Pd3Au3Ag3In5Sn (R3)

Pd3Au3Ag3In5Sn was built from PdAuAgSn2 (P3m1; itself made from Pd2AuSn2 by substitution) by replacing 83.3% of the Sn by In in an ordered pattern.

Method
We optimised the atoms and lattice with plane-wave r2SCAN, keeping the symmetry. For comparison we relaxed it with the hybrid HSE06 and PBEsol.

Computing times, on virtual CPUs of a shared AMD EPYC server
Method | k-points | One run
r2SCAN | 5×5×5 | 2.7 min on 1 CPU
PBEsol | 5×5×5 | 1.8 min on 1 CPU
r2SCAN+SOC | 5×5×5 | 2.6 min on 6 CPUs
HSE06 | 5×5×5 | 96 s on 12 CPUs
HISS | 5×5×5 | 1.8 min on 12 CPUs
One run is the wall time to compute the 15-atom cell from scratch, at fixed geometry with those k-points, plus any analysis of its bands, orbitals and charges, which differs between methods.

A machine-learned potential finds that this structure, once disturbed, distorts and gains at least 17 meV per atom. HSE06 tends to make a metal's bands too wide and its moments too large, so a GGA is often nearer to measurement. The density of states is a broadened average over interpolated bands, and can be 20% or more from the value at the Fermi level itself.

Structure
The crystal is trigonal (R3). Its primitive cell in fractional coordinates:
a, b, c = 7.239, 7.239, 7.239 Å; α, β, γ = 65.45°, 65.45°, 65.45°
Pd 0.8364 0.5078 0.1667
Pd 0.1667 0.8364 0.5078
Pd 0.5078 0.1667 0.8364
Ag 0.2632 0.2632 0.2632
Ag 0.5951 0.5951 0.5951
Ag 0.9306 0.9306 0.9306
In 0.0918 0.0918 0.0918
In 0.4248 0.4248 0.4248
In 0.8861 0.2202 0.5495
In 0.2202 0.5495 0.8861
In 0.5495 0.8861 0.2202
Sn 0.7575 0.7575 0.7575
Au 0.6739 0.3379 0.0083
Au 0.0083 0.6739 0.3379
Au 0.3379 0.0083 0.6739

Stability
At 0 K, the machine-learned potential PET-OMat-S finds a vibration that is very soft or unstable.

Properties
Method | Formation energy (eV/atom) | Volume per atom (Å³) | Density of states within 0.4 eV of E_F (states/eV per atom)
r2SCAN | −0.234 | 20.01 | 0.35
HSE06 | −0.283 | 20.13 | 0.32
PBEsol | −0.222 | 19.54 | 0.36

It has no band gap in r2SCAN. It has none in HSE06 or HISS either.